Orthorhombic HgZn3SeTe3 from first principles

The starting structure is that of ZnTe (F-43m), with 1/4 of the Te replaced by Se and 1/4 of the Zn replaced by Hg in one ordered arrangement.

The geometry is from r2SCAN (VASP, 450 eV cutoff) under symmetry constraints. Single-point runs followed with the hybrid HSE06 (VASP). Values from PBEsol (VASP) and the machine-learned potential PET-OMat-S follow a separate relaxation.

Computing times, on virtual CPUs of a shared Intel Xeon server
Method | k-points | One run
r2SCAN (VASP) | 8×5×5 | not given
r2SCAN (GPAW) | 8×5×5 | 3.3 min on 8 CPUs
PBEsol (VASP) | 8×5×5 | not given
MS2 (GPAW) | 8×5×5 | 6.2 min on 6 CPUs
B1WC (VASP) | 5×3×3 | not given
HSE06 (VASP) | 5×3×3 | not given
PET-OMat-S | n/a | under 1 s on 1 CPU
One run is the wall time to compute the 8-atom cell from scratch, at fixed geometry with those k-points, plus any analysis of its bands, orbitals and charges, which differs between methods.

Spin-orbit coupling is left out of the properties listed below, though the crystal holds Hg and Te.

Property | Method and value
Band gap (eV) | r2SCAN gives 0.47, HSE06 gives 0.92, PBEsol gives 0.00
Formation energy (eV/atom) | r2SCAN gives −0.483, PBEsol gives −0.348, PET-OMat-S gives −0.403
Volume per atom (Å³) | r2SCAN gives 28.73, PBEsol gives 28.13, PET-OMat-S gives 29.83
Bulk modulus (GPa) | PET-OMat-S gives 41
Harmonic-mean electron mass (m_e) | r2SCAN gives 0.095
Harmonic-mean hole mass (m_e) | r2SCAN gives 0.17

In r2SCAN the gap is direct; the valence edge is mainly Te p. The force field Stillinger-Weber disagrees on the bulk modulus, giving 63 GPa. TM in the program VASP has no result, as its relaxation didn't settle in 14 steps.

At 0 K, PBEsol finds no imaginary vibration at the zone centre.

Orthorhombic, Amm2 (No. 38), with a = 4.326 Å, b = 8.670 Å, c = 12.255 Å
Zn 4d (0, 0.237, 0.4954), 2b (1/2, 0, 0.2590)
Se 2a (0, 0, 0.3748)
Te 4e (1/2, 0.239, 0.1194), 2a (0, 0, 0.8882)
Hg 2b (1/2, 0, 0.7483)

Hg has 4 Te at 2.76 Å.